Relaxed structures from a DFT study of B on O's site in Y2O3 (Ia-3)

They can include metastable forms and reference structures, such as a clean host or a free molecule. Learned potentials proposed many of the starting structures, and made any amorphous part.

A periodic cell (BO95Y64, charge +3), relaxed in r2SCAN:
160
Lattice="-10.6087 -10.6087 0 -10.6087 0 -10.6087 0 -10.6087 -10.6087" pbc="T T T"
O -12.121 -11.991 -20.154
O -14.883 -14.428 -19.85
O -17.291 -16.952 -19.731
Y -13.617 -15.907 -18.572
Y -12.956 -10.604 -18.591
Y -15.944 -13.258 -18.25
Y -10.619 -7.939 -18.224
O -17.294 -14.863 -17.409
O -14.56 -11.66 -17.413
O -16.906 -19.716 -17.324
O -14.898 -17.384 -17.3
O -9.18 -9.52 -17.281
O -11.696 -12.15 -17.247
O -19.719 -17.273 -16.967
O -14.419 -14.523 -16.965
O -12.067 -9.28 -16.956
Y -18.379 -18.791 -16.081
Y -10.554 -10.713 -16.096
Y -13.347 -12.967 -15.959
Y -13.289 -18.223 -15.921
Y -15.913 -15.881 -15.907
Y -10.633 -15.913 -15.931
Y -18.584 -13.589 -15.918
O -14.487 -19.833 -14.871
O -17.397 -17.246 -14.879
O -9.128 -11.982 -14.875
O -14.466 -9.249 -14.886
O -12.094 -14.435 -14.84
O -11.571 -6.819 -14.552
O -11.681 -17.38 -14.547
O -16.968 -14.395 -14.536
O -14.873 -12.128 -14.541
O -6.872 -9.49 -14.476
O -14.552 -16.95 -14.418
O -19.853 -14.865 -14.429
O -9.232 -14.886 -14.419
O -11.879 -11.396 -14.176
Y -15.932 -18.544 -13.596
Y -10.544 -13.358 -13.56
B -11.265 -10.273 -13.604
Y -18.22 -15.869 -13.262
Y -12.934 -15.911 -13.254
Y -3.013 -10.604 -13.265
Y -12.925 -5.294 -13.281
Y -8.262 -10.696 -13.214
Y -13.9 -10.639 -13.245
Y -10.628 -18.559 -12.927
Y -15.964 -13.29 -12.886
Y -5.292 -13.286 -12.931
Y -10.583 -7.806 -12.88
O -11.869 -9.79 -12.439
O -12.009 -20.169 -12.105
O -9.243 -16.954 -12.103
O -14.546 -14.863 -12.098
O -6.684 -11.673 -12.117
O -17.312 -11.636 -12.094
O -9.223 -6.301 -12.099
O -11.65 -14.427 -11.98
O -20.2 -12.102 -11.974
O -9.559 -12.117 -11.973
O -14.861 -9.109 -11.98
O -4.293 -9.115 -11.995
O -6.363 -6.776 -11.996
O -11.666 -3.839 -11.99
O -12.124 -17.287 -11.66
O -6.797 -14.546 -11.661
O -3.819 -11.993 -11.663
O -9.123 -9.204 -11.749
O -12.078 -6.769 -11.683
O -17.426 -14.52 -11.636
O -14.49 -11.997 -11.616
Y -7.979 -18.224 -10.617
Y -10.627 -15.934 -10.6
Y -5.321 -15.907 -10.625
Y -13.272 -13.612 -10.6
Y -7.939 -12.957 -10.593
Y -18.597 -12.908 -10.604
Y -15.973 -10.616 -10.567
Y -5.302 -10.611 -10.61
Y -0.027 -10.594 -10.611
Y -13.33 -8.264 -10.567
Y -2.669 -8.295 -10.618
Y -7.941 -7.601 -10.607
Y -10.61 -5.277 -10.585
Y -5.308 -5.304 -10.596
Y -13.273 -2.995 -10.615
Y -10.532 -10.643 -10.537
O -9.128 -14.536 -9.573
O -12.088 -11.969 -9.602
O -6.82 -9.238 -9.588
O -14.406 -6.684 -9.585
O -3.825 -6.684 -9.564
O -9.142 -3.917 -9.559
O -17.431 -9.227 -9.548
O -11.663 -9.11 -9.332
O -9.569 -17.41 -9.224
O -14.878 -14.416 -9.226
O -16.988 -12.095 -9.215
O -6.364 -12.106 -9.244
O -1.061 -9.109 -9.219
O -9.578 -6.801 -9.247
O -12 -14.868 -9.111
O -9.233 -11.657 -9.122
O -14.546 -9.551 -9.128
O -3.946 -9.568 -9.119
O -6.698 -6.349 -9.118
O -12.002 -4.27 -9.121
O -9.265 -1.02 -9.07
Y -10.629 -13.275 -8.3
Y -5.317 -7.95 -8.303
Y -15.911 -7.935 -8.326
Y -10.628 -2.671 -8.308
Y -8.301 -15.892 -7.976
Y -18.224 -10.627 -7.964
Y -12.939 -10.618 -7.965
Y -7.626 -10.596 -7.961
Y -8.309 -5.309 -7.954
Y -3.005 -5.314 -7.954
Y -10.629 -7.949 -7.629
Y -5.314 -2.669 -7.613
O -14.562 -11.64 -6.802
O -9.261 -9.56 -6.823
O -1.379 -6.373 -6.797
O -12.013 -6.341 -6.804
O -6.691 -4.273 -6.795
O -9.57 -14.408 -6.695
O -11.678 -12.101 -6.703
O -6.375 -9.114 -6.695
O -4.248 -6.828 -6.678
O -9.578 -3.801 -6.678
O -6.822 -11.984 -6.37
O -12.134 -9.225 -6.388
O -9.153 -6.678 -6.355
O -3.82 -3.929 -6.351
O -6.82 -1.374 -6.344
Y -5.362 -10.6 -5.35
Y -10.614 -15.878 -5.331
Y -13.273 -12.915 -5.312
Y -10.631 -10.608 -5.315
Y -7.989 -8.297 -5.314
Y -2.64 -7.647 -5.307
Y -5.294 -5.319 -5.316
Y -7.942 -3.021 -5.315
Y -5.313 -0.029 -5.301
O -9.141 -11.981 -4.265
O -6.8 -6.692 -4.273
O -1.513 -3.935 -4.265
O -9.591 -9.11 -3.939
O -6.347 -3.83 -3.93
O -4.287 -1.489 -3.934
O -12.009 -11.65 -3.821
O -6.698 -9.573 -3.817
O -3.899 -6.375 -3.821
Y -10.624 -13.254 -2.998
Y -5.339 -7.934 -3.024
Y -8.327 -10.603 -2.657
Y -7.612 -5.326 -2.657
O -3.922 -4.282 -1.505
O -6.351 -6.81 -1.382
O -9.139 -9.228 -1.046

A periodic cell (BO95Y64, charge -2, atomic moments summing to 0.7 μB), relaxed in r2SCAN:
160
Lattice="-10.6087 -10.6087 0 -10.6087 0 -10.6087 0 -10.6087 -10.6087" pbc="T T T"
O -12.079 -11.978 -20.202
O -14.88 -14.41 -19.828
O -17.294 -16.96 -19.73
Y -13.61 -15.905 -18.561
Y -12.929 -10.616 -18.584
Y -15.918 -13.246 -18.219
Y -10.581 -7.971 -18.213
O -9.205 -9.578 -17.522
O -17.276 -14.856 -17.409
O -14.555 -11.641 -17.406
O -16.857 -19.808 -17.344
O -14.863 -17.407 -17.29
O -11.704 -12.145 -17.329
O -19.644 -17.252 -17.079
O -14.413 -14.526 -16.968
O -12.16 -9.251 -17.049
Y -7.864 -8.228 -15.994
Y -13.25 -18.218 -15.912
Y -15.887 -15.896 -15.907
Y -10.603 -15.907 -15.91
Y -18.565 -13.617 -15.907
Y -13.258 -12.916 -15.917
Y -15.908 -10.609 -15.9
Y -10.595 -10.595 -15.941
Y -10.514 -5.458 -15.803
O -14.372 -19.849 -14.874
O -17.3 -17.277 -14.889
O -12.101 -14.55 -14.878
O -9.115 -12.027 -14.871
O -14.429 -9.236 -14.85
B -9.684 -8.834 -14.647
O -11.629 -17.413 -14.537
O -16.948 -14.429 -14.529
O -14.881 -12.103 -14.532
O -14.494 -16.952 -14.424
O -19.807 -14.863 -14.394
O -9.228 -14.887 -14.415
O -12.012 -11.71 -14.43
O -6.579 -9.592 -14.419
O -11.808 -6.66 -14.409
Y -15.889 -18.576 -13.615
Y -10.6 -13.24 -13.611
Y -18.232 -15.99 -13.274
Y -12.896 -15.912 -13.262
Y -13.56 -10.598 -13.265
Y -2.98 -10.614 -13.259
Y -8.332 -10.515 -13.325
Y -12.963 -5.239 -13.237
Y -10.599 -18.569 -12.916
Y -15.906 -13.278 -12.917
Y -5.329 -13.231 -12.911
Y -10.676 -7.868 -12.815
O -11.968 -20.181 -12.108
O -9.224 -16.961 -12.11
O -14.522 -14.885 -12.095
O -17.28 -11.667 -12.106
O -6.687 -11.632 -12.099
O -11.649 -14.418 -11.983
O -20.152 -12.106 -11.988
O -9.59 -12.08 -11.986
O -12.049 -9.561 -12.001
O -14.888 -9.117 -11.975
O -4.235 -9.112 -11.989
O -6.336 -6.829 -11.977
O -9.229 -6.254 -11.987
O -11.665 -3.763 -11.963
O -12.094 -17.295 -11.657
O -17.393 -14.564 -11.652
O -14.4 -12 -11.655
O -6.825 -14.522 -11.647
O -3.818 -11.965 -11.64
O -9.143 -9.202 -11.585
O -12.191 -6.594 -11.558
Y -7.955 -18.223 -10.605
Y -10.6 -15.911 -10.614
Y -5.319 -15.895 -10.6
Y -13.252 -13.616 -10.595
Y -18.551 -12.942 -10.614
Y -7.976 -12.876 -10.632
Y -21.194 -10.609 -10.604
Y -15.896 -10.625 -10.615
Y -10.617 -10.596 -10.61
Y -5.323 -10.585 -10.624
Y -13.28 -8.294 -10.581
Y -2.636 -8.306 -10.609
Y -7.972 -7.597 -10.593
Y -10.629 -5.273 -10.569
Y -5.292 -5.321 -10.605
Y -13.274 -2.971 -10.594
O -9.129 -14.508 -9.588
O -17.394 -9.24 -9.588
O -12.106 -12.001 -9.541
O -6.794 -9.217 -9.547
O -14.448 -6.667 -9.547
O -3.787 -6.692 -9.546
O -9.105 -3.924 -9.541
O -9.573 -17.402 -9.263
O -1.028 -9.113 -9.256
O -14.848 -14.45 -9.216
O -16.928 -12.137 -9.242
O -6.351 -12.087 -9.232
O -11.658 -9.107 -9.197
O -9.574 -6.784 -9.193
O -11.973 -14.889 -9.103
O -9.232 -11.647 -9.097
O -14.53 -9.576 -9.108
O -3.932 -9.563 -9.129
O -6.667 -6.344 -9.097
O -12.002 -4.226 -9.082
O -9.207 -1.064 -9.134
Y -10.599 -13.273 -8.279
Y -15.909 -7.962 -8.308
Y -5.286 -7.957 -8.283
Y -10.602 -2.639 -8.292
Y -8.292 -15.88 -7.983
Y -18.189 -10.63 -7.963
Y -7.61 -10.602 -7.954
Y -12.907 -10.616 -7.946
Y -8.294 -5.305 -7.943
Y -2.956 -5.336 -7.914
Y -10.605 -7.957 -7.598
Y -5.284 -2.678 -7.604
O -14.505 -11.69 -6.802
O -9.224 -9.564 -6.79
O -11.984 -6.344 -6.8
O -6.668 -4.281 -6.79
O -9.559 -14.43 -6.659
O -11.631 -12.095 -6.672
O -6.344 -9.111 -6.672
O -4.226 -6.823 -6.654
O -1.337 -6.367 -6.729
O -9.556 -3.811 -6.676
O -6.806 -11.981 -6.342
O -12.091 -9.233 -6.334
O -9.109 -6.683 -6.331
O -3.793 -3.949 -6.332
O -6.772 -1.411 -6.346
Y -13.225 -12.94 -5.297
Y -15.888 -10.629 -5.303
Y -10.6 -10.611 -5.296
Y -7.953 -8.305 -5.297
Y -5.289 -5.329 -5.293
Y -7.949 -2.999 -5.293
Y -2.578 -7.651 -5.234
O -9.103 -11.986 -4.262
O -6.808 -6.69 -4.257
O -1.449 -3.909 -4.251
O -9.559 -9.12 -3.921
O -6.34 -3.816 -3.918
O -4.224 -1.52 -3.918
O -11.966 -11.648 -3.805
O -6.686 -9.568 -3.805
O -3.972 -6.337 -3.773
Y -10.594 -13.273 -2.998
Y -5.303 -7.959 -2.983
Y -7.608 -5.302 -2.651
Y -8.292 -10.62 -2.65
O -3.973 -4.209 -1.462
O -6.347 -6.786 -1.371
O -9.099 -9.232 -1.052

A periodic cell (BO95Y64, atomic moments summing to 0.6 μB), relaxed in r2SCAN:
160
Lattice="-10.6087 -10.6087 0 -10.6087 0 -10.6087 0 -10.6087 -10.6087" pbc="T T T"
O -12.062 -12.018 -20.233
O -14.858 -14.424 -19.863
O -17.265 -16.952 -19.774
Y -12.97 -10.665 -18.665
Y -13.602 -15.911 -18.559
Y -15.907 -13.266 -18.241
Y -10.613 -7.961 -18.175
O -17.266 -14.855 -17.424
O -14.556 -11.674 -17.427
O -9.242 -9.599 -17.372
O -16.974 -19.708 -17.283
O -14.869 -17.406 -17.287
O -11.677 -12.096 -17.302
O -12.317 -9.301 -17.166
O -19.539 -17.212 -17.143
O -14.415 -14.538 -16.964
Y -21.095 -15.976 -15.968
Y -10.754 -10.505 -15.953
Y -13.266 -18.219 -15.907
Y -15.912 -15.909 -15.917
Y -10.609 -15.899 -15.904
Y -18.543 -13.61 -15.922
Y -13.273 -12.913 -15.923
Y -15.898 -10.613 -15.919
Y -5.332 -10.598 -15.91
Y -8.012 -8.204 -15.948
B -10.618 -7.971 -15.101
O -14.448 -19.84 -14.874
O -17.396 -17.277 -14.874
O -12.104 -14.524 -14.877
O -9.149 -11.87 -14.866
O -14.406 -9.242 -14.863
O -11.65 -17.399 -14.541
O -16.948 -14.423 -14.529
O -14.875 -12.1 -14.53
O -11.495 -6.959 -14.451
O -14.536 -16.956 -14.418
O -19.813 -14.893 -14.431
O -9.229 -14.823 -14.412
O -12.018 -11.649 -14.427
O -6.774 -9.537 -14.429
Y -15.931 -18.562 -13.616
Y -10.627 -13.228 -13.615
Y -18.221 -15.926 -13.251
Y -12.918 -15.903 -13.267
Y -2.996 -10.614 -13.271
Y -12.888 -5.323 -13.251
Y -8.262 -10.658 -13.214
Y -13.6 -10.605 -13.245
Y -10.605 -18.566 -12.932
Y -15.913 -13.261 -12.912
Y -5.285 -13.278 -12.924
Y -10.6 -7.96 -12.608
O -11.986 -20.174 -12.132
O -9.229 -16.954 -12.129
O -14.536 -14.87 -12.098
O -17.286 -11.651 -12.095
O -6.679 -11.671 -12.121
O -11.66 -14.403 -11.999
O -20.159 -12.118 -12
O -9.559 -12.112 -11.971
O -12.003 -9.606 -11.999
O -14.872 -9.11 -11.97
O -4.269 -9.127 -12.01
O -6.337 -6.804 -11.974
O -9.205 -6.31 -11.998
O -11.629 -3.828 -11.986
O -12.107 -17.289 -11.675
O -3.81 -11.996 -11.652
O -17.403 -14.538 -11.644
O -6.775 -14.543 -11.65
O -14.423 -11.986 -11.641
O -9.083 -9.258 -11.634
O -12.131 -6.661 -11.579
Y -7.962 -18.224 -10.625
Y -15.902 -15.909 -10.603
Y -10.618 -15.925 -10.622
Y -13.265 -13.608 -10.607
Y -18.559 -12.915 -10.603
Y -7.952 -12.936 -10.606
Y -10.614 -10.657 -10.553
Y -15.922 -10.611 -10.598
Y -5.306 -10.605 -10.624
Y -13.287 -8.324 -10.554
Y -2.641 -8.299 -10.628
Y -7.918 -7.596 -10.561
Y -15.885 -5.326 -10.633
Y -13.242 -3.007 -10.622
Y -10.594 -5.269 -10.548
O -9.145 -14.517 -9.614
O -17.414 -9.227 -9.562
O -6.791 -9.237 -9.558
O -3.8 -6.685 -9.567
O -12.11 -11.997 -9.539
O -14.42 -6.688 -9.545
O -9.099 -3.917 -9.53
O -9.572 -17.41 -9.267
O -1.032 -9.117 -9.275
O -14.872 -14.419 -9.222
O -16.955 -12.1 -9.219
O -6.347 -12.106 -9.246
O -3.945 -9.571 -9.167
O -11.642 -9.126 -9.196
O -9.557 -6.8 -9.196
O -11.991 -14.877 -9.124
O -9.222 -11.676 -9.091
O -14.546 -9.571 -9.085
O -6.667 -6.347 -9.091
O -11.981 -4.242 -9.088
O -9.224 -1.032 -9.121
Y -10.617 -13.283 -8.289
Y -15.933 -7.95 -8.288
Y -5.279 -7.966 -8.295
Y -10.596 -2.627 -8.285
Y -8.244 -15.869 -8.049
Y -2.99 -5.307 -7.951
Y -18.23 -10.599 -7.943
Y -12.923 -10.617 -7.922
Y -7.603 -10.615 -7.949
Y -8.288 -5.298 -7.921
Y -10.603 -7.959 -7.585
Y -5.305 -2.649 -7.599
O -14.538 -11.655 -6.77
O -9.222 -9.572 -6.791
O -11.985 -6.346 -6.789
O -1.363 -6.312 -6.789
O -6.682 -4.252 -6.768
O -9.54 -14.416 -6.694
O -11.655 -12.115 -6.67
O -6.337 -9.118 -6.683
O -4.243 -6.81 -6.681
O -9.557 -3.797 -6.664
O -6.791 -11.988 -6.352
O -12.1 -9.238 -6.32
O -9.111 -6.678 -6.32
O -3.81 -3.93 -6.345
O -6.8 -1.371 -6.343
Y -2.608 -7.684 -5.353
Y -13.25 -12.946 -5.293
Y -10.6 -10.625 -5.297
Y -7.943 -8.306 -5.3
Y -5.28 -5.311 -5.298
Y -7.968 -2.957 -5.291
O -9.105 -12.002 -4.268
O -6.774 -6.682 -4.264
O -1.452 -4 -4.275
O -9.559 -9.125 -3.933
O -6.345 -3.806 -3.927
O -4.264 -1.496 -3.926
O -11.983 -11.687 -3.805
O -6.671 -9.569 -3.814
O -3.857 -6.375 -3.823
Y -10.587 -13.292 -3.009
Y -5.283 -7.961 -3.005
Y -8.291 -10.619 -2.659
Y -7.609 -5.3 -2.66
O -3.89 -4.278 -1.53
O -6.34 -6.796 -1.401
O -9.104 -9.233 -1.069
Y -10.596 -10.601 -0.018

A periodic cell (BO95Y64, charge +2, atomic moments summing to 0.5 μB), relaxed in r2SCAN:
160
Lattice="-10.6087 -10.6087 0 -10.6087 0 -10.6087 0 -10.6087 -10.6087" pbc="T T T"
O -12.119 -11.987 -20.144
O -14.878 -14.426 -19.848
O -17.283 -16.95 -19.735
Y -13.609 -15.906 -18.575
Y -12.943 -10.594 -18.577
Y -15.933 -13.254 -18.25
Y -10.609 -7.933 -18.227
O -17.28 -14.858 -17.414
O -14.551 -11.653 -17.407
O -16.914 -19.73 -17.315
O -14.877 -17.383 -17.302
O -9.192 -9.522 -17.338
O -11.67 -12.108 -17.219
O -19.7 -17.266 -16.994
O -14.4 -14.512 -16.967
O -12.079 -9.254 -16.951
Y -10.546 -10.624 -16.03
Y -7.829 -8.184 -15.998
Y -13.269 -18.218 -15.92
Y -15.899 -15.884 -15.909
Y -10.621 -15.907 -15.928
Y -18.579 -13.599 -15.919
Y -13.326 -12.95 -15.948
O -14.431 -19.833 -14.872
O -17.352 -17.254 -14.89
O -9.132 -11.968 -14.879
O -14.479 -9.243 -14.886
O -12.086 -14.439 -14.842
O -11.645 -6.805 -14.553
O -11.661 -17.375 -14.544
O -16.968 -14.407 -14.537
O -14.891 -12.132 -14.544
O -6.732 -9.536 -14.457
O -14.524 -16.942 -14.427
O -19.845 -14.87 -14.428
O -9.227 -14.875 -14.416
O -11.933 -11.438 -14.133
Y -15.905 -18.554 -13.603
Y -10.539 -13.34 -13.557
B -11.295 -10.326 -13.54
Y -18.227 -15.915 -13.275
Y -12.923 -15.906 -13.255
Y -8.284 -10.62 -13.251
Y -2.998 -10.609 -13.266
Y -12.923 -5.307 -13.278
Y -13.929 -10.639 -13.239
Y -10.527 -7.849 -12.967
Y -10.622 -18.56 -12.923
Y -15.973 -13.301 -12.886
Y -5.297 -13.267 -12.931
O -11.92 -9.811 -12.393
O -11.996 -20.171 -12.1
O -9.24 -16.949 -12.106
O -14.544 -14.866 -12.1
O -6.697 -11.651 -12.123
O -17.314 -11.642 -12.093
O -9.223 -6.301 -12.077
O -11.646 -14.421 -11.979
O -20.198 -12.104 -11.976
O -9.554 -12.107 -11.974
O -14.883 -9.102 -11.974
O -4.269 -9.115 -11.991
O -6.351 -6.791 -11.995
O -11.666 -3.838 -11.989
O -12.117 -17.286 -11.659
O -6.796 -14.537 -11.66
O -3.818 -11.989 -11.658
O -9.14 -9.206 -11.697
O -12.067 -6.772 -11.699
O -17.432 -14.536 -11.643
O -14.504 -12.003 -11.61
Y -7.972 -18.219 -10.616
Y -10.621 -15.926 -10.6
Y -5.315 -15.903 -10.624
Y -13.273 -13.609 -10.6
Y -18.599 -12.918 -10.6
Y -7.937 -12.938 -10.605
Y -15.977 -10.616 -10.556
Y -5.305 -10.603 -10.62
Y -0.017 -10.599 -10.606
Y -13.313 -8.263 -10.584
Y -2.66 -8.296 -10.613
Y -7.95 -7.598 -10.609
Y -10.617 -5.299 -10.595
Y -5.309 -5.309 -10.602
Y -13.268 -2.992 -10.615
Y -10.534 -10.637 -10.537
O -9.125 -14.529 -9.578
O -12.09 -11.974 -9.594
O -6.814 -9.232 -9.583
O -14.399 -6.684 -9.589
O -3.822 -6.684 -9.565
O -9.146 -3.92 -9.554
O -17.432 -9.223 -9.547
O -11.665 -9.108 -9.318
O -9.566 -17.404 -9.234
O -14.878 -14.419 -9.229
O -16.987 -12.103 -9.217
O -6.354 -12.099 -9.245
O -1.053 -9.109 -9.219
O -9.574 -6.799 -9.233
O -11.999 -14.867 -9.113
O -9.23 -11.656 -9.117
O -14.544 -9.551 -9.126
O -3.941 -9.566 -9.115
O -6.696 -6.344 -9.117
O -12 -4.261 -9.117
O -9.257 -1.029 -9.081
Y -10.622 -13.278 -8.297
Y -15.916 -7.943 -8.306
Y -5.315 -7.949 -8.306
Y -10.624 -2.66 -8.296
Y -8.29 -15.89 -7.978
Y -12.935 -10.617 -7.965
Y -7.62 -10.596 -7.964
Y -8.311 -5.304 -7.955
Y -3.003 -5.311 -7.954
Y -18.221 -10.616 -7.947
Y -10.623 -7.949 -7.626
Y -5.31 -2.663 -7.611
O -14.544 -11.655 -6.812
O -9.252 -9.56 -6.821
O -1.379 -6.364 -6.8
O -11.999 -6.335 -6.805
O -6.693 -4.266 -6.796
O -9.566 -14.414 -6.692
O -11.666 -12.1 -6.7
O -6.373 -9.111 -6.694
O -4.261 -6.814 -6.683
O -9.574 -3.799 -6.675
O -6.818 -11.985 -6.371
O -12.12 -9.225 -6.386
O -9.145 -6.677 -6.351
O -3.82 -3.93 -6.35
O -6.807 -1.377 -6.341
Y -5.362 -10.599 -5.351
Y -10.6 -15.911 -5.316
Y -13.264 -12.921 -5.311
Y -10.625 -10.612 -5.315
Y -7.989 -8.297 -5.311
Y -2.654 -7.634 -5.307
Y -5.303 -5.308 -5.316
Y -7.942 -3.003 -5.313
Y -5.3 -0.009 -5.305
O -9.131 -11.986 -4.266
O -6.811 -6.686 -4.273
O -1.501 -3.937 -4.266
O -9.589 -9.112 -3.937
O -6.349 -3.819 -3.929
O -4.266 -1.494 -3.933
O -11.995 -11.655 -3.82
O -6.7 -9.573 -3.816
O -3.927 -6.363 -3.818
Y -10.619 -13.265 -2.999
Y -5.347 -7.928 -3.022
Y -8.326 -10.608 -2.654
Y -7.611 -5.314 -2.655
O -3.925 -4.271 -1.502
O -6.354 -6.798 -1.384
O -9.132 -9.226 -1.044

A periodic cell (BO95Y64, charge +5), relaxed in r2SCAN:
160
Lattice="-10.6087 -10.6087 0 -10.6087 0 -10.6087 0 -10.6087 -10.6087" pbc="T T T"
O -12.123 -11.999 -20.181
O -14.892 -14.435 -19.85
O -17.293 -16.951 -19.743
Y -12.985 -10.63 -18.651
Y -13.616 -15.908 -18.571
Y -10.632 -7.905 -18.274
Y -15.924 -13.281 -18.216
O -17.295 -14.873 -17.414
O -14.542 -11.674 -17.417
O -16.96 -19.71 -17.305
O -14.89 -17.395 -17.299
O -11.682 -12.141 -17.266
O -9.236 -9.521 -17.322
O -19.724 -17.288 -16.978
O -14.418 -14.535 -16.959
O -12.142 -9.244 -17.017
Y -10.742 -10.547 -16.18
Y -13.334 -12.969 -15.971
Y -7.841 -8.216 -16.043
Y -13.287 -18.225 -15.924
Y -15.93 -15.898 -15.917
Y -18.58 -13.584 -15.923
Y -5.314 -10.614 -15.902
O -14.48 -19.832 -14.874
O -17.417 -17.268 -14.883
O -14.422 -9.245 -14.896
O -12.145 -14.501 -14.827
O -11.57 -6.84 -14.566
O -11.676 -17.375 -14.546
O -16.953 -14.392 -14.544
O -14.803 -12.11 -14.542
O -14.557 -16.953 -14.42
O -19.849 -14.862 -14.44
O -9.202 -14.696 -14.418
O -6.814 -9.485 -14.444
O -11.732 -11.505 -14.259
O -9.994 -9.776 -14.185
Y -15.908 -18.518 -13.599
Y -10.737 -13.494 -13.522
Y -18.223 -15.863 -13.268
B -10.884 -10.669 -13.349
Y -13.749 -10.614 -13.272
Y -3.011 -10.608 -13.272
Y -12.916 -5.3 -13.284
Y -12.984 -15.971 -13.232
Y -8.105 -10.359 -12.972
Y -10.623 -18.57 -12.941
Y -15.933 -13.265 -12.907
Y -5.287 -13.295 -12.936
Y -10.594 -7.819 -12.887
O -9.986 -11.6 -12.551
O -11.733 -9.861 -12.445
O -12.014 -20.167 -12.115
O -9.252 -16.926 -12.129
O -14.537 -14.852 -12.08
O -17.294 -11.638 -12.095
O -9.228 -6.303 -12.104
O -20.186 -12.103 -11.986
O -6.777 -11.729 -12.041
O -14.803 -9.115 -12.002
O -4.311 -9.127 -11.998
O -6.354 -6.769 -11.992
O -11.671 -3.843 -11.994
O -11.663 -14.448 -11.931
O -12.123 -17.298 -11.656
O -6.778 -14.566 -11.663
O -3.847 -12 -11.668
O -12.087 -6.777 -11.686
O -17.41 -14.513 -11.647
O -14.441 -11.973 -11.645
O -9.112 -9.117 -11.561
Y -10.627 -21.207 -10.635
Y -7.965 -18.229 -10.631
Y -10.631 -15.966 -10.576
Y -15.915 -15.893 -10.601
Y -13.292 -13.583 -10.579
Y -18.584 -12.905 -10.616
Y -15.946 -10.609 -10.592
Y -5.269 -10.607 -10.585
Y -2.672 -8.292 -10.63
Y -13.344 -8.249 -10.555
Y -7.926 -7.525 -10.56
Y -15.909 -5.325 -10.627
Y -10.618 -5.278 -10.598
Y -13.279 -3.007 -10.622
Y -7.799 -13.029 -10.473
Y -10.601 -10.541 -10.473
O -9.123 -14.547 -9.587
O -12.084 -11.945 -9.588
O -17.43 -9.23 -9.56
O -6.8 -9.226 -9.604
O -14.416 -6.686 -9.571
O -3.82 -6.672 -9.571
O -9.138 -3.919 -9.566
O -9.192 -11.685 -9.266
O -11.688 -9.076 -9.293
O -9.561 -17.415 -9.24
O -14.879 -14.392 -9.221
O -16.981 -12.078 -9.195
O -6.319 -12.119 -9.214
O -1.073 -9.114 -9.238
O -9.582 -6.775 -9.219
O -11.998 -14.851 -9.109
O -3.949 -9.565 -9.131
O -14.559 -9.543 -9.12
O -6.681 -6.318 -9.087
O -12.002 -4.267 -9.125
O -9.263 -1.02 -9.091
Y -10.626 -13.271 -8.31
Y -15.935 -7.938 -8.306
Y -5.305 -7.941 -8.302
Y -10.621 -2.665 -8.328
Y -8.291 -15.908 -7.966
Y -18.247 -10.611 -7.978
Y -7.614 -10.582 -7.966
Y -8.331 -5.312 -7.971
Y -3.001 -5.303 -7.96
Y -12.961 -10.603 -7.943
Y -10.626 -7.94 -7.609
Y -5.294 -2.651 -7.627
O -9.256 -9.571 -6.852
O -14.594 -11.634 -6.799
O -1.382 -6.359 -6.814
O -11.999 -6.323 -6.788
O -6.676 -4.277 -6.804
O -9.565 -14.408 -6.712
O -11.688 -12.099 -6.712
O -6.363 -9.121 -6.705
O -4.246 -6.812 -6.684
O -9.566 -3.792 -6.672
O -6.81 -11.976 -6.375
O -12.13 -9.218 -6.381
O -3.828 -3.924 -6.36
O -9.148 -6.665 -6.334
O -6.94 -1.353 -6.241
Y -7.844 -3.143 -5.401
Y -10.61 -15.877 -5.335
Y -13.274 -12.922 -5.309
Y -10.628 -10.612 -5.314
Y -5.332 -10.602 -5.34
Y -7.973 -8.303 -5.314
Y -2.657 -7.61 -5.312
Y -10.64 -5.318 -5.331
Y -5.261 -5.34 -5.306
O -9.14 -11.981 -4.273
O -6.801 -6.685 -4.275
O -1.515 -3.942 -4.274
O -9.58 -9.112 -3.952
O -6.327 -3.849 -3.941
O -4.304 -1.485 -3.935
O -12.014 -11.658 -3.829
O -6.68 -9.572 -3.829
O -3.899 -6.374 -3.829
Y -10.62 -13.256 -2.999
Y -5.318 -7.958 -3.023
Y -8.314 -10.609 -2.667
Y -7.603 -5.329 -2.652
O -3.924 -4.282 -1.521
O -6.348 -6.817 -1.399
O -9.137 -9.221 -1.062
